Relaxed structures: HfSn3Se8

Hydrostatic pressure was applied to HfSn3Se8. The atoms and the lattice relaxed at each pressure.

HfSn3Se8 (P-4m2), unstable to distortion according to a learned potential, relaxed in PBE+D3(BJ) (VASP):
{"group": "P-4m2", "cell": {"a": 4.476, "c": 15.55}, "sites": [["Hf", "1d", 0, 0, 0.5], ["Se", "2g", 0, 0.5, 0.1737], ["Se", "2g", 0, 0.5, 0.4187], ["Se", "2g", 0, 0.5, 0.6401], ["Se", "2g", 0, 0.5, 0.9078], ["Sn", "1a", 0, 0, 0], ["Sn", "2f", 0.5, 0.5, 0.2656]]}

HfSn3Se8 (P-4m2), at 2 GPa, relaxed in PBE+D3(BJ) (VASP):
{"group": "P-4m2", "cell": {"a": 4.461, "c": 15.041}, "sites": [["Hf", "1d", 0, 0, 0.5], ["Se", "2g", 0, 0.5, 0.1693], ["Se", "2g", 0, 0.5, 0.4161], ["Se", "2g", 0, 0.5, 0.6408], ["Se", "2g", 0, 0.5, 0.9062], ["Sn", "1a", 0, 0, 0], ["Sn", "2f", 0.5, 0.5, 0.263]]}

HfSn3Se8 (P-4m2), at 4 GPa, relaxed in PBE+D3(BJ) (VASP):
{"group": "P-4m2", "cell": {"a": 4.442, "c": 14.687}, "sites": [["Hf", "1d", 0, 0, 0.5], ["Se", "2g", 0, 0.5, 0.1663], ["Se", "2g", 0, 0.5, 0.4142], ["Se", "2g", 0, 0.5, 0.641], ["Se", "2g", 0, 0.5, 0.9051], ["Sn", "1a", 0, 0, 0], ["Sn", "2f", 0.5, 0.5, 0.2614]]}

HfSn3Se8 (P-4m2), at 8 GPa, relaxed in PBE+D3(BJ) (VASP):
{"group": "P-4m2", "cell": {"a": 4.404, "c": 14.202}, "sites": [["Hf", "1d", 0, 0, 0.5], ["Se", "2g", 0, 0.5, 0.1624], ["Se", "2g", 0, 0.5, 0.4113], ["Se", "2g", 0, 0.5, 0.6408], ["Se", "2g", 0, 0.5, 0.9034], ["Sn", "1a", 0, 0, 0], ["Sn", "2f", 0.5, 0.5, 0.2594]]}
